Magnetic moments of CsMnPO4 (Pnma)

The starting structure is that of CsMgPO4 (Pnma), with Mg replaced by Mn.

Method
VASP relaxed the atoms and the lattice in PBE+U, with PBE PAW potentials (O, P, Mn_pv, Cs_sv), a 520 eV cutoff, Gaussian smearing of 0.05 eV, U = 3.9 eV on Mn d and 3×4×2 k-points along the computed cell's own vectors. r2SCAN was run once at that geometry, with no U, from the same starting spins. The spins are collinear and spin–orbit coupling is left out, so no moment has an orbital part. An atom's moment is the part within a sphere round it, so the atoms' moments needn't add up to the cell's. In a test, such moments on V to Ni lay typically 0.2 to 0.4 μB from measured ordered moments. In a test, a search of spin orders like the one below ended with antiparallel spins for three in four known antiferromagnets, and with parallel ones for seven in eight ferromagnets.

Computing times, on virtual CPUs of a shared server
Method | k-points | Work | Runs | Total CPU time
PBE+U (VASP) | 3×4×2 | 1 cell of 28 atoms, relaxed | 6 | 3.3 h
r2SCAN (VASP) | 3×4×2 | 1 cell of 28 atoms, fixed geometry | 1 | 57 min
A total includes any relaxation, mostly from another method's geometry, and further runs for band edges, spin states, other properties or references, whose cells and meshes can differ.

A machine-learned potential finds that the relaxed structure, once disturbed, distorts and gains about 10 meV per atom or more. The PBE+U formation energy is against the pure elements, each relaxed by the same method but with no U on Mn. It includes the fitted corrections of Wang et al. (2021) that the Materials Project uses: −0.687 eV for each O and −1.668 eV for each Mn. In a test on known compounds, such values lay typically 0.05 eV per atom from measured enthalpies, and over 0.18 in one case of ten. It doesn't show whether the crystal is stable against other compounds.

Structure
The crystal is orthorhombic (Pnma). Its 28-atom cell in JSON:
{"lattice_angstrom": [[9.1791, 0.0, 0.0], [0.0, 5.6628, 0.0], [0.0, 0.0, 10.1683]], "species": ["O", "O", "O", "O", "O", "O", "O", "O", "O", "O", "O", "O", "O", "O", "O", "O", "P", "P", "P", "P", "Mn", "Mn", "Mn", "Mn", "Cs", "Cs", "Cs", "Cs"], "fractional": [[0.5478, 0.25, 0.0827], [0.4522, 0.75, 0.9173], [0.0478, 0.25, 0.4173], [0.9522, 0.75, 0.5827], [0.2238, 0.9728, 0.9866], [0.7762, 0.4728, 0.0134], [0.7238, 0.5272, 0.5134], [0.2762, 0.0272, 0.4866], [0.7762, 0.0272, 0.0134], [0.2238, 0.5272, 0.9866], [0.2762, 0.4728, 0.4866], [0.7238, 0.9728, 0.5134], [0.7281, 0.75, 0.7288], [0.2719, 0.25, 0.2712], [0.2281, 0.75, 0.7712], [0.7719, 0.25, 0.2288], [0.7159, 0.25, 0.0855], [0.2159, 0.25, 0.4145], [0.2841, 0.75, 0.9145], [0.7841, 0.75, 0.5855], [0.3279, 0.25, 0.0774], [0.6721, 0.75, 0.9226], [0.1721, 0.75, 0.5774], [0.8279, 0.25, 0.4226], [0.9975, 0.25, 0.8084], [0.0025, 0.75, 0.1916], [0.4975, 0.25, 0.6916], [0.5025, 0.75, 0.3084]]}

Spin moments in μB, in the same order of atoms:
PBE+U: 0.02 −0.02 0.02 −0.02 0.02 −0.02 0.02 −0.02 −0.02 0.02 −0.02 0.02 −0.02 0.02 −0.02 0.02 0.00 0.00 0.00 0.00 4.59 −4.59 −4.59 4.59 0.00 0.00 0.00 0.00
r2SCAN: 0.04 −0.04 0.04 −0.04 0.03 −0.03 0.03 −0.03 −0.03 0.03 −0.03 0.03 −0.04 0.04 −0.04 0.04 0.00 0.00 0.00 0.00 4.50 −4.50 −4.50 4.50 0.00 0.00 0.00 0.00

Results
Property | Method and value
Net spin moment of the 28-atom cell | PBE+U gives 0.00 μB, r2SCAN gives 0.00 μB
Formation energy | PBE+U gives −2.595 eV/atom
Volume | PBE+U gives 18.88 Å³ per atom

In PBE+U the state given has antiparallel spins that cancel, and a gap at the computed k-points. Its spins started with sizes of 5 μB on Mn. The crystal was first relaxed from a start with parallel spins, and two other patterns of signs were then tried at that geometry. The lower lay 4 meV per atom of Mn below the first state, so it was relaxed in its turn and is the one given. The first had parallel spins, with a net moment of 20.00 μB for this cell. So small a difference leaves the true order open. The relaxation kept the symmetry of the atoms and their starting spins. Any distortions of under 0.02 Å were then averaged out.